ZrTiGe2 (Pmma)

The starting structure is that of TiSi (Pmm2), with half of the Ti replaced by Zr and Si replaced by Ge in one ordered arrangement.

How was it computed?
The geometry is from PBEsol (GPAW, 550 eV cutoff) under symmetry constraints.

Computing times, on virtual CPUs of a shared server
Method | k-points | One run
PBEsol (GPAW) | 5×9×8 | 4.1 min on 2 CPUs
TPSS (VASP) | 5×9×8 | not given
One run is the wall time to compute the 8-atom cell from scratch, at fixed geometry with those k-points, plus any analysis of its bands, orbitals and charges, which differs between methods.

The density of states is a broadened average over interpolated bands, and can be 20% or more from the value at the Fermi level itself. The k-mesh alone can make changes of about 3% in the density of states, so its trend here is hardly resolved.

Where are the atoms?
The crystal is orthorhombic, Pmma (No. 51), with a = 7.611 Å, b = 3.812 Å, c = 4.720 Å. Its sites are Ti 2e (1/4, 0, 0.482); Ge 2a (0, 0, 0), 2d (0, 1/2, 1/2); Zr 2f (3/4, 1/2, 0.019).

What does the calculation predict?
Formation energy (eV/atom): PBEsol gives −0.595
Volume per atom (Å³): PBEsol gives 17.12
Density of states within 0.4 eV of E_F (states/eV per atom): PBEsol gives 0.55

It has no band gap in PBEsol, and the states at the Fermi level are mainly Ti d and Zr d. The machine-learned potential SevenNet-0 has no result, as it relaxes the crystal to another structure.